Relaxed structures: K2FeSe2

In K2FeSe2, every K atom was replaced by Rb, Cs or Tl. Each began in the structure of K2FeSe2, and the atoms and the lattice relaxed within its symmetry.

K2FeSe2 (Ibam), spin-polarized, relaxed in HISS (doubtful: it relaxed to a cell whose proportions differ from the given one's by over 8%):
{"group": "Ibam", "cell": {"a": 6.97, "b": 13.152, "c": 6.643}, "sites": [["Fe", "4a", 0, 0, 0.25], ["K", "8j", 0.1673, 0.354, 0.5], ["Se", "8j", 0.1918, 0.1033, 0.5]]}

Rb2FeSe2 (Ibam), spin-polarized, relaxed in PBEsol:
{"group": "Ibam", "cell": {"a": 7.214, "b": 13.616, "c": 6.243}, "sites": [["Fe", "4a", 0, 0, 0.25], ["Rb", "8j", 0.1684, 0.3537, 0.5], ["Se", "8j", 0.1819, 0.099, 0.5]]}

Rb2FeSe2 (Ibam), spin-polarized, relaxed in HSE06:
{"group": "Ibam", "cell": {"a": 7.317, "b": 13.778, "c": 6.455}, "sites": [["Fe", "4a", 0, 0, 0.25], ["Rb", "8j", 0.168, 0.3539, 0.5], ["Se", "8j", 0.1824, 0.0993, 0.5]]}

Rb2FeSe2 (Ibam), spin-polarized, relaxed in HISS (doubtful: it relaxed to a cell whose proportions differ from the given one's by over 8%):
{"group": "Ibam", "cell": {"a": 7.193, "b": 13.684, "c": 6.744}, "sites": [["Fe", "4a", 0, 0, 0.25], ["Rb", "8j", 0.1675, 0.3533, 0.5], ["Se", "8j", 0.1833, 0.0997, 0.5]]}

Cs2FeSe2 (Ibam), spin-polarized, relaxed in PBEsol:
{"group": "Ibam", "cell": {"a": 7.474, "b": 14.24, "c": 6.351}, "sites": [["Cs", "8j", 0.1686, 0.3523, 0.5], ["Fe", "4a", 0, 0, 0.25], ["Se", "8j", 0.1732, 0.0939, 0.5]]}

Cs2FeSe2 (Ibam), spin-polarized, relaxed in HSE06:
{"group": "Ibam", "cell": {"a": 7.605, "b": 14.451, "c": 6.609}, "sites": [["Cs", "8j", 0.1696, 0.3529, 0.5], ["Fe", "4a", 0, 0, 0.25], ["Se", "8j", 0.1728, 0.0943, 0.5]]}

Cs2FeSe2 (Ibam), spin-polarized, relaxed in HISS:
{"group": "Ibam", "cell": {"a": 7.475, "b": 14.335, "c": 6.844}, "sites": [["Cs", "8j", 0.1676, 0.3523, 0.5], ["Fe", "4a", 0, 0, 0.25], ["Se", "8j", 0.1743, 0.0951, 0.5]]}

Tl2FeSe2 (Ibam), spin-polarized, not the ground state, relaxed in PBEsol (doubtful: it relaxed to a cell whose proportions differ from the given one's by over 8%):
{"group": "Ibam", "cell": {"a": 7.826, "b": 12.066, "c": 5.469}, "sites": [["Fe", "4a", 0, 0, 0.25], ["Se", "8j", 0.1693, 0.1198, 0], ["Tl", "8j", 0.1396, 0.3774, 0]]}

Tl2FeSe2 (Ibam), spin-polarized, not the ground state, relaxed in HSE06:
{"group": "Ibam", "cell": {"a": 8.898, "b": 12.121, "c": 5.404}, "sites": [["Fe", "4a", 0, 0, 0.25], ["Se", "8j", 0.1679, 0.1193, 0], ["Tl", "8j", 0.1438, 0.3787, 0]]}

Tl2FeSe2 (Ibam), spin-polarized, not the ground state, relaxed in HISS:
{"group": "Ibam", "cell": {"a": 8.579, "b": 11.959, "c": 5.673}, "sites": [["Fe", "4a", 0, 0, 0.25], ["Se", "8j", 0.1806, 0.1166, 0], ["Tl", "8j", 0.1306, 0.3707, 0]]}

Tl2FeSe2 (Ibam), held on the lattice of K2FeSe2, spin-polarized, relaxed in r2SCAN:
{"group": "Ibam", "cell": {"a": 7.066, "b": 13.231, "c": 6.199}, "sites": [["Fe", "4a", 0, 0, 0.25], ["Se", "8j", 0.1913, 0.1027, 0.5], ["Tl", "8j", 0.1656, 0.3548, 0.5]]}

Tl2FeSe2 (Ibam), held on the lattice of K2FeSe2, spin-polarized, relaxed in PBEsol:
{"group": "Ibam", "cell": {"a": 6.987, "b": 13.117, "c": 6.11}, "sites": [["Fe", "4a", 0, 0, 0.25], ["Se", "8j", 0.1902, 0.1031, 0.5], ["Tl", "8j", 0.1719, 0.3562, 0.5]]}

Tl2FeSe2 (Ibam), held on the lattice of K2FeSe2, spin-polarized, relaxed in HSE06:
{"group": "Ibam", "cell": {"a": 7.133, "b": 13.252, "c": 6.227}, "sites": [["Fe", "4a", 0, 0, 0.25], ["Se", "8j", 0.1918, 0.1027, 0.5], ["Tl", "8j", 0.1674, 0.3569, 0.5]]}

Tl2FeSe2 (Ibam), held on the lattice of K2FeSe2, spin-polarized, relaxed in HISS (doubtful: it relaxed to a cell whose proportions differ from the given one's by over 8%):
{"group": "Ibam", "cell": {"a": 6.969, "b": 13.151, "c": 6.644}, "sites": [["Fe", "4a", 0, 0, 0.25], ["Se", "8j", 0.1949, 0.1024, 0.5], ["Tl", "8j", 0.1632, 0.3547, 0.5]]}
